Computed properties of Ir3CoCu2Al6 (Amm2)

This crystal was modelled from Ir3CoNi2Al6 (Amm2; itself made from NiAl by substitution) by replacing Ni by Cu.

We optimised the atoms and lattice with plane-wave PBEsol, keeping the symmetry. For comparison we relaxed it with the machine-learned potential MACE-MPA-0.

Computing times, on virtual CPUs of a shared Intel Xeon (Granite Rapids) server
Method | k-points | One run
PBEsol | 6×9×9 | 2.9 min on 2 CPUs
r2SCAN | 6×9×9 | 3.5 min on 2 CPUs
MACE-MPA-0 | n/a | under 1 s on 1 CPU
One run is the wall time to compute the 12-atom cell from scratch, at fixed geometry with those k-points, plus any analysis of its bands, orbitals and charges, which differs between methods.

The density of states is a broadened average over interpolated bands, and can be 20% or more from the value at the Fermi level itself. The properties listed below are for a state with no moment on Co.

Property | Method and value
Formation energy (eV/atom) | PBEsol gives −0.640, MACE-MPA-0 gives −0.651
Volume per atom (Å³) | PBEsol gives 12.90, MACE-MPA-0 gives 13.19
Bulk modulus (GPa) | MACE-MPA-0 gives 195
Density of states within 0.4 eV of E_F (states/eV per atom) | PBEsol gives 0.35

It has no band gap in PBEsol, and the states at the Fermi level are mainly Ir d, Co d and Al p.

At 0 K, MACE-MPA-0 finds no imaginary vibration at the zone centre.

The crystal is orthorhombic (Amm2). Its primitive cell in extended XYZ format, in Å:
12
Lattice="5.8894 0 0 0 2.0912 6.2839 0 -2.0912 6.2839" pbc="T T T"
Al 4.429 0 6.213
Al 4.398 0 2.148
Al 4.403 0 10.485
Al 1.46 0 6.213
Al 1.491 0 2.148
Al 1.487 0 10.485
Co 2.945 0 4.19
Cu 0 0 0.081
Cu 0 0 4.145
Ir 0 0 8.362
Ir 2.945 0 12.559
Ir 2.945 0 8.379